Relaxed structures: TiSnPt2Se8

In TiSnPt2Se8, one Sn atom in 4 was replaced by Al, Ga or Sb. All runs used one cell of 48 atoms, in which the atoms and the lattice relaxed.

TiSnPt2Se8 (P3m1), relaxed in r2SCAN+D3(BJ) (our DFT code):
{"group": "P3m1", "cell": {"a": 3.712, "c": 22.779}, "sites": [["Pt", "1a", 0, 0, 0.0072], ["Pt", "1a", 0, 0, 0.2358], ["Se", "1b", "1/3", "2/3", 0.0641], ["Se", "1b", "1/3", "2/3", 0.2935], ["Se", "1b", "1/3", "2/3", 0.5654], ["Se", "1b", "1/3", "2/3", 0.8259], ["Se", "1c", "2/3", "1/3", 0.179], ["Se", "1c", "2/3", "1/3", 0.424], ["Se", "1c", "2/3", "1/3", 0.6986], ["Se", "1c", "2/3", "1/3", 0.9497], ["Sn", "1a", 0, 0, 0.4949], ["Ti", "1a", 0, 0, 0.762]]}

TiSnPt2Se8 (P3m1), relaxed in rVV10 (our DFT code):
{"group": "P3m1", "cell": {"a": 3.799, "c": 22.494}, "sites": [["Pt", "1a", 0, 0, 0.0068], ["Pt", "1a", 0, 0, 0.2376], ["Se", "1b", "1/3", "2/3", 0.1789], ["Se", "1b", "1/3", "2/3", 0.42], ["Se", "1b", "1/3", "2/3", 0.697], ["Se", "1b", "1/3", "2/3", 0.9476], ["Se", "1c", "2/3", "1/3", 0.0656], ["Se", "1c", "2/3", "1/3", 0.2971], ["Se", "1c", "2/3", "1/3", 0.5672], ["Se", "1c", "2/3", "1/3", 0.8269], ["Sn", "1a", 0, 0, 0.494], ["Ti", "1a", 0, 0, 0.7612]]}

TiSnPt2Se8 (P3m1), relaxed in HSE06+D3(BJ) (our DFT code):
{"group": "P3m1", "cell": {"a": 3.677, "c": 21.575}, "sites": [["Pt", "1a", 0, 0, 0.0096], ["Pt", "1a", 0, 0, 0.2342], ["Se", "1b", "1/3", "2/3", 0.0688], ["Se", "1b", "1/3", "2/3", 0.2944], ["Se", "1b", "1/3", "2/3", 0.5668], ["Se", "1b", "1/3", "2/3", 0.8304], ["Se", "1c", "2/3", "1/3", 0.175], ["Se", "1c", "2/3", "1/3", 0.4185], ["Se", "1c", "2/3", "1/3", 0.6966], ["Se", "1c", "2/3", "1/3", 0.9496], ["Sn", "1a", 0, 0, 0.493], ["Ti", "1a", 0, 0, 0.7631]]}

TiSnPt2Se8 (P3m1), relaxed in optB88-vdW (CP2K):
{"group": "P3m1", "cell": {"a": 3.779, "c": 22.81}, "sites": [["Pt", "1a", 0, 0, 0.0066], ["Pt", "1a", 0, 0, 0.2368], ["Se", "1b", "1/3", "2/3", 0.1789], ["Se", "1b", "1/3", "2/3", 0.4219], ["Se", "1b", "1/3", "2/3", 0.6984], ["Se", "1b", "1/3", "2/3", 0.9482], ["Se", "1c", "2/3", "1/3", 0.0646], ["Se", "1c", "2/3", "1/3", 0.2955], ["Se", "1c", "2/3", "1/3", 0.5668], ["Se", "1c", "2/3", "1/3", 0.8262], ["Sn", "1a", 0, 0, 0.4946], ["Ti", "1a", 0, 0, 0.7618]]}

Al substituting for Sn in TiSnPt2Se8 (P3m1), 1 in 4, relaxed in r2SCAN+D3(BJ) (our DFT code):
{"group": "P3m1", "cell": {"a": 7.421, "c": 22.211}, "sites": [["Al", "1a", 0, 0, 0.5093], ["Pt", "1a", 0, 0, 0.7593], ["Pt", "1a", 0, 0, 0.9909], ["Pt", "3d", 0.0003, 0.5001, 0.759], ["Pt", "3d", 0.5, 0, 0.9909], ["Se", "1b", "1/3", "2/3", 0.1754], ["Se", "1b", "1/3", "2/3", 0.4368], ["Se", "1b", "1/3", "2/3", 0.6998], ["Se", "1b", "1/3", "2/3", 0.9326], ["Se", "1c", "2/3", "1/3", 0.0499], ["Se", "1c", "2/3", "1/3", 0.3057], ["Se", "1c", "2/3", "1/3", 0.5821], ["Se", "1c", "2/3", "1/3", 0.8174], ["Se", "3d", 0.1606, 0.3211, 0.5787], ["Se", "3d", 0.1664, 0.3329, 0.3055], ["Se", "3d", 0.1667, 0.3333, 0.0499], ["Se", "3d", 0.1668, 0.3336, 0.8174], ["Se", "3d", 0.32, 0.16, 0.4406], ["Se", "3d", 0.3328, 0.1664, 0.7002], ["Se", "3d", 0.3333, 0.1667, 0.9325], ["Se", "3d", 0.3335, 0.1668, 0.1752], ["Sn", "3d", 0, 0.5, 0.5089], ["Ti", "1a", 0, 0, 0.2408], ["Ti", "3d", 0.5002, 0.0003, 0.2412]]}

Al substituting for Sn in TiSnPt2Se8 (P3m1), 1 in 4, relaxed in rVV10 (our DFT code):
{"group": "P3m1", "cell": {"a": 7.584, "c": 22.177}, "sites": [["Al", "1a", 0, 0, 0.5088], ["Pt", "1a", 0, 0, 0.7585], ["Pt", "1a", 0, 0, 0.9923], ["Pt", "3d", 0.0004, 0.5002, 0.7581], ["Pt", "3d", 0.5, 0, 0.9923], ["Se", "1b", "1/3", "2/3", 0.1747], ["Se", "1b", "1/3", "2/3", 0.4342], ["Se", "1b", "1/3", "2/3", 0.6976], ["Se", "1b", "1/3", "2/3", 0.9325], ["Se", "1c", "2/3", "1/3", 0.0525], ["Se", "1c", "2/3", "1/3", 0.3064], ["Se", "1c", "2/3", "1/3", 0.5836], ["Se", "1c", "2/3", "1/3", 0.8179], ["Se", "3d", 0.1596, 0.3192, 0.58], ["Se", "3d", 0.1664, 0.3328, 0.3062], ["Se", "3d", 0.1667, 0.3334, 0.0525], ["Se", "3d", 0.1669, 0.3337, 0.8181], ["Se", "3d", 0.3175, 0.1587, 0.4384], ["Se", "3d", 0.3327, 0.1664, 0.698], ["Se", "3d", 0.3333, 0.1667, 0.9325], ["Se", "3d", 0.3335, 0.1668, 0.1744], ["Sn", "3d", 0.0001, 0.5001, 0.5082], ["Ti", "1a", 0, 0, 0.2409], ["Ti", "3d", 0.5003, 0.0006, 0.2413]]}

Al substituting for Sn in TiSnPt2Se8 (P3m1), 1 in 4, relaxed in HSE06+D3(BJ) (our DFT code):
{"group": "P3m1", "cell": {"a": 7.346, "c": 21.222}, "sites": [["Al", "1a", 0, 0, 0.5104], ["Pt", "1a", 0, 0, 0.7614], ["Pt", "1a", 0, 0, 0.9894], ["Pt", "3d", 0.0003, 0.5002, 0.761], ["Pt", "3d", 0.5, 0, 0.9894], ["Se", "1b", "1/3", "2/3", 0.1712], ["Se", "1b", "1/3", "2/3", 0.4349], ["Se", "1b", "1/3", "2/3", 0.6997], ["Se", "1b", "1/3", "2/3", 0.9291], ["Se", "1c", "2/3", "1/3", 0.0504], ["Se", "1c", "2/3", "1/3", 0.3072], ["Se", "1c", "2/3", "1/3", 0.586], ["Se", "1c", "2/3", "1/3", 0.8213], ["Se", "3d", 0.1605, 0.3211, 0.5825], ["Se", "3d", 0.1664, 0.3328, 0.3068], ["Se", "3d", 0.1667, 0.3334, 0.0504], ["Se", "3d", 0.1668, 0.3337, 0.8214], ["Se", "3d", 0.3198, 0.1599, 0.4388], ["Se", "3d", 0.3327, 0.1664, 0.7001], ["Se", "3d", 0.3333, 0.1667, 0.929], ["Se", "3d", 0.3336, 0.1668, 0.171], ["Sn", "3d", 0, 0.5, 0.5099], ["Ti", "1a", 0, 0, 0.2394], ["Ti", "3d", 0.5003, 0.0005, 0.2398]]}

Al substituting for Sn in TiSnPt2Se8 (P3m1), 1 in 4, relaxed in optB88-vdW (CP2K):
{"group": "P3m1", "cell": {"a": 7.545, "c": 22.372}, "sites": [["Al", "1a", 0, 0, 0.5091], ["Pt", "1a", 0, 0, 0.7586], ["Pt", "1a", 0, 0, 0.9919], ["Pt", "3d", 0.0004, 0.5002, 0.7583], ["Pt", "3d", 0.5, 0, 0.992], ["Se", "1b", "1/3", "2/3", 0.1754], ["Se", "1b", "1/3", "2/3", 0.4352], ["Se", "1b", "1/3", "2/3", 0.6982], ["Se", "1b", "1/3", "2/3", 0.9327], ["Se", "1c", "2/3", "1/3", 0.0517], ["Se", "1c", "2/3", "1/3", 0.3057], ["Se", "1c", "2/3", "1/3", 0.5831], ["Se", "1c", "2/3", "1/3", 0.8176], ["Se", "3d", 0.1593, 0.3186, 0.5795], ["Se", "3d", 0.1664, 0.3328, 0.3054], ["Se", "3d", 0.1667, 0.3334, 0.0517], ["Se", "3d", 0.1669, 0.3337, 0.8177], ["Se", "3d", 0.3172, 0.1586, 0.4394], ["Se", "3d", 0.3328, 0.1664, 0.6987], ["Se", "3d", 0.3334, 0.1667, 0.9327], ["Se", "3d", 0.3336, 0.1668, 0.1751], ["Sn", "3d", 0.0001, 0.5001, 0.5085], ["Ti", "1a", 0, 0, 0.2407], ["Ti", "3d", 0.5003, 0.0006, 0.2412]]}

Ga substituting for Sn in TiSnPt2Se8 (P3m1), 1 in 4, relaxed in r2SCAN+D3(BJ) (our DFT code):
{"group": "P3m1", "cell": {"a": 7.426, "c": 22.207}, "sites": [["Ga", "1a", 0, 0, 0.509], ["Pt", "1a", 0, 0, 0.7595], ["Pt", "1a", 0, 0, 0.9905], ["Pt", "3d", 0, 0.5, 0.9905], ["Pt", "3d", 0.0002, 0.5001, 0.7592], ["Se", "1b", "1/3", "2/3", 0.1753], ["Se", "1b", "1/3", "2/3", 0.4371], ["Se", "1b", "1/3", "2/3", 0.6999], ["Se", "1b", "1/3", "2/3", 0.9322], ["Se", "1c", "2/3", "1/3", 0.0495], ["Se", "1c", "2/3", "1/3", 0.3056], ["Se", "1c", "2/3", "1/3", 0.5827], ["Se", "1c", "2/3", "1/3", 0.8176], ["Se", "3d", 0.162, 0.3241, 0.5797], ["Se", "3d", 0.1665, 0.333, 0.3053], ["Se", "3d", 0.1667, 0.3334, 0.0495], ["Se", "3d", 0.1669, 0.3337, 0.8175], ["Se", "3d", 0.3239, 0.1619, 0.4403], ["Se", "3d", 0.3328, 0.1664, 0.7005], ["Se", "3d", 0.3333, 0.1667, 0.9322], ["Se", "3d", 0.3335, 0.1667, 0.1751], ["Sn", "3d", 0.0002, 0.5001, 0.5094], ["Ti", "1a", 0, 0, 0.2409], ["Ti", "3d", 0.5002, 0.0005, 0.2409]]}

Ga substituting for Sn in TiSnPt2Se8 (P3m1), 1 in 4, relaxed in rVV10 (our DFT code):
{"group": "P3m1", "cell": {"a": 7.591, "c": 22.165}, "sites": [["Ga", "1a", 0, 0, 0.5078], ["Pt", "1a", 0, 0, 0.7585], ["Pt", "1a", 0, 0, 0.992], ["Pt", "3d", 0.0003, 0.5001, 0.7581], ["Pt", "3d", 0.5, 0, 0.9921], ["Se", "1b", "1/3", "2/3", 0.1746], ["Se", "1b", "1/3", "2/3", 0.4345], ["Se", "1b", "1/3", "2/3", 0.6973], ["Se", "1b", "1/3", "2/3", 0.9323], ["Se", "1c", "2/3", "1/3", 0.0523], ["Se", "1c", "2/3", "1/3", 0.3065], ["Se", "1c", "2/3", "1/3", 0.5842], ["Se", "1c", "2/3", "1/3", 0.818], ["Se", "3d", 0.1617, 0.3234, 0.5813], ["Se", "3d", 0.1665, 0.333, 0.3061], ["Se", "3d", 0.1667, 0.3334, 0.0522], ["Se", "3d", 0.1669, 0.3339, 0.818], ["Se", "3d", 0.3235, 0.1618, 0.4377], ["Se", "3d", 0.3328, 0.1664, 0.6981], ["Se", "3d", 0.3334, 0.1667, 0.9323], ["Se", "3d", 0.3335, 0.1667, 0.1744], ["Sn", "3d", 0.0004, 0.5002, 0.5088], ["Ti", "1a", 0, 0, 0.2412], ["Ti", "3d", 0.5004, 0.0008, 0.2411]]}

Ga substituting for Sn in TiSnPt2Se8 (P3m1), 1 in 4, relaxed in HSE06+D3(BJ) (our DFT code):
{"group": "P3m1", "cell": {"a": 7.351, "c": 21.212}, "sites": [["Ga", "1a", 0, 0, 0.5099], ["Pt", "1a", 0, 0, 0.7615], ["Pt", "1a", 0, 0, 0.9892], ["Pt", "3d", 0.0002, 0.5001, 0.7611], ["Pt", "3d", 0.5, 0, 0.9892], ["Se", "1b", "1/3", "2/3", 0.1711], ["Se", "1b", "1/3", "2/3", 0.4351], ["Se", "1b", "1/3", "2/3", 0.6996], ["Se", "1b", "1/3", "2/3", 0.9289], ["Se", "1c", "2/3", "1/3", 0.0502], ["Se", "1c", "2/3", "1/3", 0.3071], ["Se", "1c", "2/3", "1/3", 0.5864], ["Se", "1c", "2/3", "1/3", 0.8214], ["Se", "3d", 0.1621, 0.3242, 0.5833], ["Se", "3d", 0.1664, 0.3329, 0.3067], ["Se", "3d", 0.1667, 0.3334, 0.0502], ["Se", "3d", 0.1669, 0.3338, 0.8214], ["Se", "3d", 0.3239, 0.162, 0.4384], ["Se", "3d", 0.3328, 0.1664, 0.7002], ["Se", "3d", 0.3334, 0.1667, 0.9289], ["Se", "3d", 0.3335, 0.1668, 0.1709], ["Sn", "3d", 0.0002, 0.5001, 0.5102], ["Ti", "1a", 0, 0, 0.2394], ["Ti", "3d", 0.5003, 0.0005, 0.2396]]}

Sb substituting for Sn in TiSnPt2Se8 (P3m1), 1 in 4, relaxed in r2SCAN+D3(BJ) (our DFT code):
{"group": "P3m1", "cell": {"a": 7.429, "c": 22.812}, "sites": [["Pt", "1a", 0, 0, 0.7645], ["Pt", "1a", 0, 0, 0.9928], ["Pt", "3d", 0, 0.5, 0.9929], ["Pt", "3d", 0.5001, 0.0001, 0.7646], ["Sb", "1a", 0, 0, 0.505], ["Se", "1b", "1/3", "2/3", 0.1738], ["Se", "1b", "1/3", "2/3", 0.4348], ["Se", "1b", "1/3", "2/3", 0.7071], ["Se", "1b", "1/3", "2/3", 0.9361], ["Se", "1c", "2/3", "1/3", 0.0502], ["Se", "1c", "2/3", "1/3", 0.3006], ["Se", "1c", "2/3", "1/3", 0.5757], ["Se", "1c", "2/3", "1/3", 0.8214], ["Se", "3d", 0.1667, 0.3333, 0.0502], ["Se", "3d", 0.1667, 0.3333, 0.8213], ["Se", "3d", 0.1667, 0.3334, 0.301], ["Se", "3d", 0.1698, 0.3397, 0.5771], ["Se", "3d", 0.3332, 0.1666, 0.1739], ["Se", "3d", 0.3333, 0.1667, 0.9361], ["Se", "3d", 0.3334, 0.1667, 0.707], ["Se", "3d", 0.3397, 0.1698, 0.4335], ["Sn", "3d", 0.0001, 0.5, 0.5051], ["Ti", "1a", 0, 0, 0.2373], ["Ti", "3d", 0.0005, 0.5002, 0.2377]]}

Sb substituting for Sn in TiSnPt2Se8 (P3m1), 1 in 4, relaxed in rVV10 (our DFT code):
{"group": "P3m1", "cell": {"a": 7.606, "c": 22.481}, "sites": [["Pt", "1a", 0, 0, 0.7629], ["Pt", "1a", 0, 0, 0.9926], ["Pt", "3d", 0, 0.5, 0.9927], ["Pt", "3d", 0.5001, 0.0002, 0.763], ["Sb", "1a", 0, 0, 0.5062], ["Se", "1b", "1/3", "2/3", 0.1725], ["Se", "1b", "1/3", "2/3", 0.4335], ["Se", "1b", "1/3", "2/3", 0.7035], ["Se", "1b", "1/3", "2/3", 0.9339], ["Se", "1c", "2/3", "1/3", 0.0519], ["Se", "1c", "2/3", "1/3", 0.3018], ["Se", "1c", "2/3", "1/3", 0.5803], ["Se", "1c", "2/3", "1/3", 0.8218], ["Se", "3d", 0.1666, 0.3333, 0.0519], ["Se", "3d", 0.1667, 0.3334, 0.8216], ["Se", "3d", 0.1668, 0.3335, 0.3026], ["Se", "3d", 0.17, 0.3401, 0.5818], ["Se", "3d", 0.3329, 0.1665, 0.1726], ["Se", "3d", 0.3334, 0.1667, 0.9339], ["Se", "3d", 0.3335, 0.1667, 0.7035], ["Se", "3d", 0.3406, 0.1703, 0.432], ["Sn", "3d", 0.0001, 0.5, 0.5066], ["Ti", "1a", 0, 0, 0.2379], ["Ti", "3d", 0.0006, 0.5003, 0.2383]]}

Sb substituting for Sn in TiSnPt2Se8 (P3m1), 1 in 4, relaxed in HSE06+D3(BJ) (our DFT code):
{"group": "P3m1", "cell": {"a": 7.359, "c": 21.578}, "sites": [["Pt", "1a", 0, 0, 0.7658], ["Pt", "1a", 0, 0, 0.9903], ["Pt", "3d", 0, 0.5, 0.9903], ["Pt", "3d", 0.5001, 0.0003, 0.766], ["Sb", "1a", 0, 0, 0.5071], ["Se", "1b", "1/3", "2/3", 0.1691], ["Se", "1b", "1/3", "2/3", 0.4339], ["Se", "1b", "1/3", "2/3", 0.7057], ["Se", "1b", "1/3", "2/3", 0.9312], ["Se", "1c", "2/3", "1/3", 0.0503], ["Se", "1c", "2/3", "1/3", 0.3024], ["Se", "1c", "2/3", "1/3", 0.5818], ["Se", "1c", "2/3", "1/3", 0.8252], ["Se", "3d", 0.1667, 0.3333, 0.0503], ["Se", "3d", 0.1667, 0.3334, 0.8249], ["Se", "3d", 0.1667, 0.3335, 0.303], ["Se", "3d", 0.17, 0.3399, 0.5833], ["Se", "3d", 0.333, 0.1665, 0.1692], ["Se", "3d", 0.3333, 0.1667, 0.9312], ["Se", "3d", 0.3334, 0.1667, 0.7057], ["Se", "3d", 0.3411, 0.1705, 0.4323], ["Sn", "3d", 0.0001, 0.5, 0.5077], ["Ti", "1a", 0, 0, 0.2364], ["Ti", "3d", 0.0002, 0.5001, 0.2364]]}

Sb substituting for Sn in TiSnPt2Se8 (P3m1), 1 in 4, relaxed in optB88-vdW (CP2K):
{"group": "P3m1", "cell": {"a": 7.564, "c": 22.815}, "sites": [["Pt", "1a", 0, 0, 0.7633], ["Pt", "1a", 0, 0, 0.9933], ["Pt", "3d", 0, 0.5, 0.9933], ["Pt", "3d", 0.5001, 0.0001, 0.7634], ["Sb", "1a", 0, 0, 0.5056], ["Se", "1b", "1/3", "2/3", 0.1733], ["Se", "1b", "1/3", "2/3", 0.4338], ["Se", "1b", "1/3", "2/3", 0.7048], ["Se", "1b", "1/3", "2/3", 0.9354], ["Se", "1c", "2/3", "1/3", 0.0516], ["Se", "1c", "2/3", "1/3", 0.3005], ["Se", "1c", "2/3", "1/3", 0.5784], ["Se", "1c", "2/3", "1/3", 0.8214], ["Se", "3d", 0.1666, 0.3333, 0.0516], ["Se", "3d", 0.1667, 0.3334, 0.3012], ["Se", "3d", 0.1667, 0.3334, 0.8212], ["Se", "3d", 0.1702, 0.3404, 0.5798], ["Se", "3d", 0.3332, 0.1666, 0.1735], ["Se", "3d", 0.3334, 0.1667, 0.9354], ["Se", "3d", 0.3335, 0.1667, 0.7048], ["Se", "3d", 0.3408, 0.1704, 0.4323], ["Sn", "3d", 0, 0.5, 0.5058], ["Ti", "1a", 0, 0, 0.2367], ["Ti", "3d", 0.0014, 0.5007, 0.2382]]}
